CaLaPd2As2 (P-3m1)

The starting structure is a calculated one from the Alexandria database (agm004745877).

How was it computed?
r2SCAN: meta-GGA DFT (our DFT code), gave the structure
PBEsol: plane-wave DFT (our DFT code), relaxed for itself
PET-OMat-S: machine-learned potential, relaxed for itself

Computing times, on virtual CPUs of a shared AMD EPYC server
Method | k-points | One run
r2SCAN (our DFT code) | 10×10×5 | 34 s on 1 CPU
r2SCAN (VASP) | 10×10×5 | not given
PBEsol (our DFT code) | 10×10×5 | 26 s on 1 CPU
HSE06 (our DFT code) | 10×10×5 | 87 s on 8 CPUs
PET-OMat-S | n/a | under 1 s on 1 CPU
One run is the wall time to compute the 6-atom cell from scratch, at fixed geometry with those k-points, plus any analysis of its bands, orbitals and charges, which differs between methods.

The density of states is a broadened average over interpolated bands, and can be 20% or more from the value at the Fermi level itself.

Where are the atoms?
The crystal is trigonal (P-3m1). Its primitive cell in extended XYZ format, in Å:
6
Lattice="4.3115 0 0 -2.1557 3.7339 0 0 0 8.1591" pbc="T T T"
Ca 0 0 0
As 0 2.489 6.111
As 2.156 1.245 2.048
Pd 0 2.489 1.965
Pd 2.156 1.245 6.194
La 0 0 4.08

What is known of its stability?
At 0 K, PBEsol finds no imaginary vibration at the zone centre.

What does the calculation predict?
Formation energy (eV/atom): r2SCAN gives −1.256, PBEsol gives −1.128, PET-OMat-S gives −1.120
Volume per atom (Å³): r2SCAN gives 21.89, PBEsol gives 21.22, PET-OMat-S gives 22.29
Bulk modulus (GPa): PBEsol gives 86, PET-OMat-S gives 75
Density of states at E_F (states/eV per atom): r2SCAN gives 0.25, PBEsol gives 0.32
Highest phonon at Γ (cm⁻¹): PBEsol gives 232, PET-OMat-S gives 209

It has no band gap in r2SCAN, and the states at the Fermi level are mainly As p and Pd d. It has none in HSE06 either.